Computed properties of BaLuLiTe3 (P21/m)

BaLuLiTe3 was built from BaYCuSe3 (P21/m) by replacing Cu by Li, then replacing Se by Te, then replacing Y by Lu.

The geometry is from HSE06 (VASP, 520 eV cutoff) under symmetry constraints. Values from r2SCAN (VASP) and the machine-learned potential PET-MAD-S 1.6+D3(BJ) follow a separate relaxation.

Computing times, on virtual CPUs of a shared Intel Xeon server
Method | k-points | One run
HSE06 (VASP) | 2×4×2 | not given
r2SCAN (VASP) | 3×5×3 | not given
LAK (VASP) | 3×5×3 | not given
TASK (GPAW) | 3×5×3 | 12 min on 8 CPUs
r2SCAN0 (VASP) | 2×3×2 | not given
PET-MAD-S 1.6+D3(BJ) | n/a | under 1 s on 1 CPU
One run is the wall time to compute the 12-atom cell from scratch, at fixed geometry with those k-points, plus any analysis of its bands, orbitals and charges, which differs between methods. Semilocal runs correct the energies, forces and stresses of HSE06 (VASP) for a coarse k-mesh, and a single run's time leaves them out.

Spin-orbit coupling is left out of the properties listed below, though the crystal holds Te. The HSE06 k-mesh is coarse, which can put its gap about 0.05 eV off.

Property | HSE06 | r2SCAN | PET-MAD-S 1.6+D3(BJ)
Band gap (eV) | 1.59 | 1.28 | n/a
Formation energy (eV/atom) | −1.649 | −1.680 | −1.697
Volume per atom (Å³) | 33.06 | 33.27 | 32.24
Bulk modulus (GPa) | n/a | n/a | 36
Harmonic-mean electron mass (m_e) | n/a | 0.390 | n/a

In HSE06 the gap is nearly direct; the valence edge is mainly Te p. r2SCAN0 typically makes a semiconductor's gap 0.7 eV too wide. The hybrid r2SCAN0 in the program VASP disagrees on the band gap, giving 2.45 eV. PBEsol in the program GPAW disagrees on the band gap, giving 0.74 eV.

At 0 K, PET-MAD-S 1.6+D3(BJ) finds no imaginary vibration in a supercell of 48 atoms.

Monoclinic, P21/m (No. 11), with a = 9.268 Å, b = 4.483 Å, c = 9.909 Å, β = 105.5°
Li 2e (0.085, 3/4, 0.592)
Te 2e (0.889, 1/4, 0.128), 2e (0.450, 1/4, 0.162), 2e (0.223, 1/4, 0.527)
Lu 2e (0.326, 1/4, 0.843)
Ba 2e (0.197, 3/4, 0.248)

Lu has 6 Te at 3.02 to 3.06 Å.